Relaxed structures: AlB3N4

Hydrostatic pressure was applied to AlB3N4. The atoms and the lattice relaxed at each pressure.

AlB3N4 (Pmm2), at 1 GPa, relaxed in PBE+D3(BJ) (VASP):
{"group": "Pmm2", "cell": {"a": 2.635, "b": 6.452, "c": 4.7}, "sites": [["Al", "1b", 0, 0.5, 0.0269], ["B", "1a", 0, 0, 0.9776], ["B", "1c", 0.5, 0, 0.4813], ["B", "1d", 0.5, 0.5, 0.5221], ["N", "1a", 0, 0, 0.6465], ["N", "1b", 0, 0.5, 0.3874], ["N", "1c", 0.5, 0, 0.1457], ["N", "1d", 0.5, 0.5, 0.8125]]}

AlB3N4 (Pmm2), at 2 GPa, relaxed in PBE+D3(BJ) (VASP):
{"group": "Pmm2", "cell": {"a": 2.632, "b": 6.309, "c": 4.696}, "sites": [["Al", "1b", 0, 0.5, 0.0267], ["B", "1a", 0, 0, 0.9777], ["B", "1c", 0.5, 0, 0.4817], ["B", "1d", 0.5, 0.5, 0.5217], ["N", "1a", 0, 0, 0.647], ["N", "1b", 0, 0.5, 0.3871], ["N", "1c", 0.5, 0, 0.1461], ["N", "1d", 0.5, 0.5, 0.812]]}

AlB3N4 (Pmm2), at 3 GPa, relaxed in PBE+D3(BJ) (VASP):
{"group": "Pmm2", "cell": {"a": 2.628, "b": 6.194, "c": 4.692}, "sites": [["Al", "1b", 0, 0.5, 0.0266], ["B", "1a", 0, 0, 0.9777], ["B", "1c", 0.5, 0, 0.482], ["B", "1d", 0.5, 0.5, 0.5215], ["N", "1a", 0, 0, 0.6473], ["N", "1b", 0, 0.5, 0.3869], ["N", "1c", 0.5, 0, 0.1463], ["N", "1d", 0.5, 0.5, 0.8117]]}

AlB3N4 (Pmm2), at 4 GPa, relaxed in PBE+D3(BJ) (VASP):
{"group": "Pmm2", "cell": {"a": 2.625, "b": 6.098, "c": 4.689}, "sites": [["Al", "1b", 0, 0.5, 0.0268], ["B", "1a", 0, 0, 0.9774], ["B", "1c", 0.5, 0, 0.482], ["B", "1d", 0.5, 0.5, 0.5215], ["N", "1a", 0, 0, 0.6472], ["N", "1b", 0, 0.5, 0.3871], ["N", "1c", 0.5, 0, 0.1462], ["N", "1d", 0.5, 0.5, 0.8117]]}
